Relaxed structures: Hf3Zn3N

In Hf3Zn3N, one Hf atom in 12 was replaced by In, Sb or La. All runs used one cell of 28 atoms, in which the atoms and the lattice relaxed.

In substituting for Hf in Hf3Zn3N (Fd-3m), 1 in 12, relaxed in r2SCAN:
{"group": "Imm2", "cell": {"a": 8.358, "b": 8.576, "c": 11.984}, "sites": [["Hf", "2a", 0, 0, 0.1854], ["Hf", "2a", 0, 0, 0.8103], ["Hf", "2b", 0, 0.5, 0.5605], ["Hf", "8e", 0.1844, 0.316, 0.7489], ["Hf", "8e", 0.1845, 0.1836, 0.9988], ["In", "2b", 0, 0.5, 0.9486], ["N", "4c", 0.2488, 0.5, 0.6216], ["N", "4d", 0, 0.235, 0.8702], ["Zn", "4c", 0.1608, 0.5, 0.3312], ["Zn", "4c", 0.1651, 0, 0.4187], ["Zn", "4c", 0.2439, 0, 0.6319], ["Zn", "4d", 0, 0.1647, 0.5793], ["Zn", "4d", 0, 0.2478, 0.3765], ["Zn", "4d", 0, 0.3292, 0.1729]]}

In substituting for Hf in Hf3Zn3N (Fd-3m), 1 in 12, relaxed in PBEsol:
{"group": "Imm2", "cell": {"a": 8.307, "b": 8.522, "c": 11.911}, "sites": [["Hf", "2a", 0, 0, 0.185], ["Hf", "2a", 0, 0, 0.8099], ["Hf", "2b", 0, 0.5, 0.56], ["Hf", "8e", 0.1846, 0.316, 0.7489], ["Hf", "8e", 0.1847, 0.184, 0.9987], ["In", "2b", 0, 0.5, 0.949], ["N", "4c", 0.2489, 0.5, 0.6218], ["N", "4d", 0, 0.2357, 0.8703], ["Zn", "4c", 0.1611, 0.5, 0.3313], ["Zn", "4c", 0.1654, 0, 0.4189], ["Zn", "4c", 0.2442, 0, 0.6316], ["Zn", "4d", 0, 0.1649, 0.5795], ["Zn", "4d", 0, 0.2477, 0.3766], ["Zn", "4d", 0, 0.3295, 0.1728]]}

In substituting for Hf in Hf3Zn3N (Fd-3m), 1 in 12, relaxed in HSE06:
{"group": "Imm2", "cell": {"a": 8.402, "b": 8.652, "c": 12.065}, "sites": [["Hf", "2a", 0, 0, 0.1845], ["Hf", "2a", 0, 0, 0.811], ["Hf", "2b", 0, 0.5, 0.5613], ["Hf", "8e", 0.1827, 0.3184, 0.7489], ["Hf", "8e", 0.1827, 0.1812, 0.9988], ["In", "2b", 0, 0.5, 0.9466], ["N", "4c", 0.2486, 0.5, 0.6216], ["N", "4d", 0, 0.2338, 0.8702], ["Zn", "4c", 0.1615, 0.5, 0.3319], ["Zn", "4c", 0.166, 0, 0.4182], ["Zn", "4c", 0.2437, 0, 0.6323], ["Zn", "4d", 0, 0.1664, 0.5798], ["Zn", "4d", 0, 0.2477, 0.3766], ["Zn", "4d", 0, 0.327, 0.1724]]}

In substituting for Hf in Hf3Zn3N (Fd-3m), 1 in 12, relaxed in HISS:
{"group": "Imm2", "cell": {"a": 8.379, "b": 8.619, "c": 12.033}, "sites": [["Hf", "2a", 0, 0, 0.1891], ["Hf", "2a", 0, 0, 0.815], ["Hf", "2b", 0, 0.5, 0.4389], ["Hf", "8e", 0.1829, 0.1817, 0.001], ["Hf", "8e", 0.1829, 0.3181, 0.2512], ["In", "2b", 0, 0.5, 0.054], ["N", "4c", 0.2485, 0.5, 0.3785], ["N", "4d", 0, 0.2339, 0.1296], ["Zn", "4c", 0.1612, 0.5, 0.6683], ["Zn", "4c", 0.1659, 0, 0.5818], ["Zn", "4c", 0.2438, 0, 0.3677], ["Zn", "4d", 0, 0.1657, 0.4204], ["Zn", "4d", 0, 0.2476, 0.6235], ["Zn", "4d", 0, 0.3275, 0.8273]]}

Sb substituting for Hf in Hf3Zn3N (Fd-3m), 1 in 12, relaxed in r2SCAN:
{"group": "Imm2", "cell": {"a": 8.307, "b": 8.616, "c": 12.152}, "sites": [["Hf", "2a", 0, 0, 0.1836], ["Hf", "2a", 0, 0, 0.8079], ["Hf", "2b", 0, 0.5, 0.5596], ["Hf", "8e", 0.1797, 0.1882, 0.9966], ["Hf", "8e", 0.185, 0.3168, 0.7454], ["N", "4c", 0.25, 0.5, 0.6173], ["N", "4d", 0, 0.2319, 0.8571], ["Sb", "2b", 0, 0.5, 0.9844], ["Zn", "4c", 0.1611, 0.5, 0.3356], ["Zn", "4c", 0.1673, 0, 0.4165], ["Zn", "4c", 0.2374, 0, 0.6396], ["Zn", "4d", 0, 0.1655, 0.576], ["Zn", "4d", 0, 0.2484, 0.3775], ["Zn", "4d", 0, 0.3258, 0.1786]]}

Sb substituting for Hf in Hf3Zn3N (Fd-3m), 1 in 12, relaxed in PBEsol:
{"group": "Imm2", "cell": {"a": 8.26, "b": 8.566, "c": 12.04}, "sites": [["Hf", "2a", 0, 0, 0.184], ["Hf", "2a", 0, 0, 0.8079], ["Hf", "2b", 0, 0.5, 0.5589], ["Hf", "8e", 0.1805, 0.1875, 0.9969], ["Hf", "8e", 0.1849, 0.3168, 0.7461], ["N", "4c", 0.2497, 0.5, 0.6182], ["N", "4d", 0, 0.233, 0.8595], ["Sb", "2b", 0, 0.5, 0.9768], ["Zn", "4c", 0.1617, 0.5, 0.335], ["Zn", "4c", 0.1668, 0, 0.4176], ["Zn", "4c", 0.2382, 0, 0.6385], ["Zn", "4d", 0, 0.1663, 0.5772], ["Zn", "4d", 0, 0.2482, 0.3771], ["Zn", "4d", 0, 0.3266, 0.177]]}

Sb substituting for Hf in Hf3Zn3N (Fd-3m), 1 in 12, relaxed in HSE06:
{"group": "Imm2", "cell": {"a": 8.343, "b": 8.686, "c": 12.228}, "sites": [["Hf", "2a", 0, 0, 0.1834], ["Hf", "2a", 0, 0, 0.8095], ["Hf", "2b", 0, 0.5, 0.5615], ["Hf", "8e", 0.1786, 0.1867, 0.9968], ["Hf", "8e", 0.1839, 0.3177, 0.7453], ["N", "4c", 0.2496, 0.5, 0.6178], ["N", "4d", 0, 0.2308, 0.8568], ["Sb", "2b", 0, 0.5, 0.9821], ["Zn", "4c", 0.1615, 0.5, 0.3364], ["Zn", "4c", 0.169, 0, 0.4165], ["Zn", "4c", 0.237, 0, 0.6397], ["Zn", "4d", 0, 0.1673, 0.5763], ["Zn", "4d", 0, 0.2482, 0.377], ["Zn", "4d", 0, 0.3245, 0.177]]}

Sb substituting for Hf in Hf3Zn3N (Fd-3m), 1 in 12, relaxed in HISS:
{"group": "Imm2", "cell": {"a": 8.323, "b": 8.649, "c": 12.21}, "sites": [["Hf", "2a", 0, 0, 0.1834], ["Hf", "2a", 0, 0, 0.8096], ["Hf", "2b", 0, 0.5, 0.5613], ["Hf", "8e", 0.1786, 0.1876, 0.9969], ["Hf", "8e", 0.1841, 0.3175, 0.7449], ["N", "4c", 0.2496, 0.5, 0.6177], ["N", "4d", 0, 0.2305, 0.856], ["Sb", "2b", 0, 0.5, 0.9851], ["Zn", "4c", 0.1608, 0.5, 0.3365], ["Zn", "4c", 0.169, 0, 0.4163], ["Zn", "4c", 0.237, 0, 0.6399], ["Zn", "4d", 0, 0.1663, 0.5756], ["Zn", "4d", 0, 0.2481, 0.377], ["Zn", "4d", 0, 0.325, 0.1777]]}

La substituting for Hf in Hf3Zn3N (Fd-3m), 1 in 12, relaxed in r2SCAN:
{"group": "Imm2", "cell": {"a": 8.502, "b": 8.601, "c": 12.035}, "sites": [["Hf", "2a", 0, 0, 0.1871], ["Hf", "2a", 0, 0, 0.808], ["Hf", "2b", 0, 0.5, 0.5652], ["Hf", "8e", 0.1851, 0.1783, 0.9966], ["Hf", "8e", 0.1874, 0.311, 0.7469], ["La", "2b", 0, 0.5, 0.9499], ["N", "4c", 0.2485, 0, 0.1249], ["N", "4d", 0, 0.2361, 0.8686], ["Zn", "4c", 0.1538, 0, 0.4161], ["Zn", "4c", 0.1616, 0.5, 0.3327], ["Zn", "4c", 0.2412, 0, 0.6326], ["Zn", "4d", 0, 0.1649, 0.5794], ["Zn", "4d", 0, 0.2535, 0.3775], ["Zn", "4d", 0, 0.3305, 0.1761]]}

La substituting for Hf in Hf3Zn3N (Fd-3m), 1 in 12, relaxed in PBEsol:
{"group": "Imm2", "cell": {"a": 8.446, "b": 8.546, "c": 11.945}, "sites": [["Hf", "2a", 0, 0, 0.1872], ["Hf", "2a", 0, 0, 0.8072], ["Hf", "2b", 0, 0.5, 0.5651], ["Hf", "8e", 0.1849, 0.1786, 0.997], ["Hf", "8e", 0.1875, 0.3112, 0.7474], ["La", "2b", 0, 0.5, 0.9488], ["N", "4c", 0.2486, 0, 0.1254], ["N", "4d", 0, 0.2364, 0.8687], ["Zn", "4c", 0.1539, 0, 0.4164], ["Zn", "4c", 0.1615, 0.5, 0.3324], ["Zn", "4c", 0.2421, 0, 0.6316], ["Zn", "4d", 0, 0.1652, 0.5797], ["Zn", "4d", 0, 0.2533, 0.3776], ["Zn", "4d", 0, 0.3307, 0.1755]]}

La substituting for Hf in Hf3Zn3N (Fd-3m), 1 in 12, relaxed in HSE06:
{"group": "Imm2", "cell": {"a": 8.558, "b": 8.659, "c": 12.111}, "sites": [["Hf", "2a", 0, 0, 0.1852], ["Hf", "2a", 0, 0, 0.8095], ["Hf", "2b", 0, 0.5, 0.5661], ["Hf", "8e", 0.1836, 0.1766, 0.9963], ["Hf", "8e", 0.1859, 0.3133, 0.747], ["La", "2b", 0, 0.5, 0.9495], ["N", "4c", 0.2488, 0, 0.1245], ["N", "4d", 0, 0.2361, 0.8688], ["Zn", "4c", 0.1547, 0, 0.4152], ["Zn", "4c", 0.163, 0.5, 0.3334], ["Zn", "4c", 0.2412, 0, 0.633], ["Zn", "4d", 0, 0.166, 0.5801], ["Zn", "4d", 0, 0.2543, 0.3779], ["Zn", "4d", 0, 0.3291, 0.1754]]}

La substituting for Hf in Hf3Zn3N (Fd-3m), 1 in 12, relaxed in HISS:
{"group": "Imm2", "cell": {"a": 8.535, "b": 8.634, "c": 12.087}, "sites": [["Hf", "2a", 0, 0, 0.1857], ["Hf", "2a", 0, 0, 0.8097], ["Hf", "2b", 0, 0.5, 0.5657], ["Hf", "8e", 0.1841, 0.1769, 0.9962], ["Hf", "8e", 0.1864, 0.313, 0.7468], ["La", "2b", 0, 0.5, 0.95], ["N", "4c", 0.2489, 0, 0.1242], ["N", "4d", 0, 0.2359, 0.8687], ["Zn", "4c", 0.1542, 0, 0.4154], ["Zn", "4c", 0.163, 0.5, 0.3334], ["Zn", "4c", 0.241, 0, 0.6335], ["Zn", "4d", 0, 0.1654, 0.5797], ["Zn", "4d", 0, 0.2545, 0.3778], ["Zn", "4d", 0, 0.3296, 0.1759]]}
